Computed properties of LuPdSb (F-43m)

LuPdSb was derived from LuNiSb (F-43m) by replacing Ni by Pd.

Method
PBEsol: plane-wave DFT (VASP), gave the structure
HSE06: hybrid DFT (VASP), at the PBEsol geometry
PET-OMat-S: machine-learned potential, relaxed for itself

Computing times, on virtual CPUs of a shared Intel Xeon server
Method | k-points | One run
PBEsol (VASP) | 8×8×8 | 28 s on 1 CPU
LAK (VASP) | 8×8×8 | 2.7 min on 1 CPU
HSE06 (VASP) | 4×4×4 | 6.8 min on 1 CPU
PET-OMat-S | n/a | under 1 s on 1 CPU
One run is the wall time to compute the 3-atom cell from scratch, at fixed geometry with those k-points, plus any analysis of its bands, orbitals and charges, which differs between methods.

For the thermal conductivity, force constants were fitted to randomly displaced supercells, with k-meshes of their own, for the phonons' Boltzmann equation with three-phonon, four-phonon and isotope scattering. The crystal is perfect, ordered and at its 0 K volume, and conduction by electrons is left out. With PBEsol, half of 51 measured crystals came within a fifth and nine in ten within a factor of 1.7, not counting the softest and most anharmonic, for which no value is given. A learned potential lacks long-range dipole forces, and is typically 10 to 25% from DFT.

Properties
Property | PBEsol | HSE06 | PET-OMat-S
Band gap (eV) | 0.17 | 0.43 | n/a
Formation energy (eV/atom) | −1.077 | n/a | −1.075
Volume per atom (Å³) | 22.22 | n/a | 23.09
Mean lattice thermal conductivity at 300 K (W/(m K)) | 8.8 | n/a | 7.3
Bulk modulus (GPa) | 104 | n/a | 92

Experiment
The measured lattice constant a is 6.4523 Å (Zhak et al., 2015), while PBEsol gives 6.436 Å. The measured volume per atom is 22.39 Å³ (Zhak et al., 2015), while PBEsol gives 22.22 Å³.

Stability
At 0 K, PBEsol finds no imaginary vibration at the zone centre.

Structure
The crystal is cubic (F-43m). Its primitive cell in fractional coordinates:
a, b, c = 4.551, 4.551, 4.551 Å; α, β, γ = 60°, 60°, 60°
Pd 0.75 0.75 0.75
Sb 0 0 0
Lu 0.5 0.5 0.5